Relaxed structures: Ru4Cu3Ag2

Hydrostatic pressure was applied to Ru4Cu3Ag2. The atoms and the lattice relaxed at each pressure.

Ru4Cu3Ag2 (Imm2), relaxed in r2SCAN (VASP):
{"group": "Imm2", "cell": {"a": 3.86, "b": 8.086, "c": 7.914}, "sites": [["Ag", "2a", 0, 0, 0.6525], ["Ag", "2a", 0, 0, 0.9943], ["Cu", "2a", 0, 0, 0.3278], ["Cu", "4d", 0, 0.3312, 0.0034], ["Ru", "4d", 0, 0.3146, 0.336], ["Ru", "4d", 0, 0.3383, 0.6733]]}

Ru4Cu3Ag2 (Imm2), at 2 GPa, relaxed in r2SCAN (VASP):
{"group": "Imm2", "cell": {"a": 3.848, "b": 8.055, "c": 7.891}, "sites": [["Ag", "2a", 0, 0, 0.6526], ["Ag", "2a", 0, 0, 0.9946], ["Cu", "2a", 0, 0, 0.3282], ["Cu", "4d", 0, 0.3317, 0.0031], ["Ru", "4d", 0, 0.3153, 0.3359], ["Ru", "4d", 0, 0.3382, 0.6733]]}

Ru4Cu3Ag2 (Imm2), at 2 GPa, relaxed in PBEsol (VASP):
{"group": "Imm2", "cell": {"a": 3.82, "b": 7.988, "c": 7.851}, "sites": [["Ag", "2a", 0, 0, 0.654], ["Ag", "2a", 0, 0, 0.996], ["Cu", "2a", 0, 0, 0.3286], ["Cu", "4d", 0, 0.3316, 0.0023], ["Ru", "4d", 0, 0.3181, 0.3358], ["Ru", "4d", 0, 0.3376, 0.6726]]}

Ru4Cu3Ag2 (Imm2), at 4 GPa, relaxed in r2SCAN (VASP):
{"group": "Imm2", "cell": {"a": 3.839, "b": 8.024, "c": 7.869}, "sites": [["Ag", "2a", 0, 0, 0.6526], ["Ag", "2a", 0, 0, 0.995], ["Cu", "2a", 0, 0, 0.3286], ["Cu", "4d", 0, 0.3321, 0.0028], ["Ru", "4d", 0, 0.316, 0.3359], ["Ru", "4d", 0, 0.3381, 0.6732]]}

Ru4Cu3Ag2 (Imm2), at 4 GPa, relaxed in PBEsol (VASP):
{"group": "Imm2", "cell": {"a": 3.81, "b": 7.962, "c": 7.83}, "sites": [["Ag", "2a", 0, 0, 0.654], ["Ag", "2a", 0, 0, 0.9963], ["Cu", "2a", 0, 0, 0.3289], ["Cu", "4d", 0, 0.332, 0.0021], ["Ru", "4d", 0, 0.3186, 0.3358], ["Ru", "4d", 0, 0.3375, 0.6725]]}

Ru4Cu3Ag2 (Imm2), at 6 GPa, relaxed in r2SCAN (VASP):
{"group": "Imm2", "cell": {"a": 3.829, "b": 7.995, "c": 7.848}, "sites": [["Ag", "2a", 0, 0, 0.6527], ["Ag", "2a", 0, 0, 0.9953], ["Cu", "2a", 0, 0, 0.3289], ["Cu", "4d", 0, 0.3325, 0.0026], ["Ru", "4d", 0, 0.3166, 0.3359], ["Ru", "4d", 0, 0.338, 0.6731]]}

Ru4Cu3Ag2 (Imm2), at 6 GPa, relaxed in PBEsol (VASP):
{"group": "Imm2", "cell": {"a": 3.8, "b": 7.937, "c": 7.81}, "sites": [["Ag", "2a", 0, 0, 0.654], ["Ag", "2a", 0, 0, 0.9965], ["Cu", "2a", 0, 0, 0.3292], ["Cu", "4d", 0, 0.3323, 0.002], ["Ru", "4d", 0, 0.319, 0.3357], ["Ru", "4d", 0, 0.3374, 0.6725]]}

Ru4Cu3Ag2 (Imm2), at 8 GPa, relaxed in r2SCAN (VASP):
{"group": "Imm2", "cell": {"a": 3.819, "b": 7.969, "c": 7.828}, "sites": [["Ag", "2a", 0, 0, 0.6527], ["Ag", "2a", 0, 0, 0.9956], ["Cu", "2a", 0, 0, 0.3292], ["Cu", "4d", 0, 0.3329, 0.0023], ["Ru", "4d", 0, 0.3171, 0.3358], ["Ru", "4d", 0, 0.3379, 0.6731]]}

Ru4Cu3Ag2 (Imm2), at 8 GPa, relaxed in PBEsol (VASP):
{"group": "Imm2", "cell": {"a": 3.791, "b": 7.913, "c": 7.791}, "sites": [["Ag", "2a", 0, 0, 0.6539], ["Ag", "2a", 0, 0, 0.9967], ["Cu", "2a", 0, 0, 0.3294], ["Cu", "4d", 0, 0.3326, 0.0018], ["Ru", "4d", 0, 0.3193, 0.3357], ["Ru", "4d", 0, 0.3373, 0.6725]]}
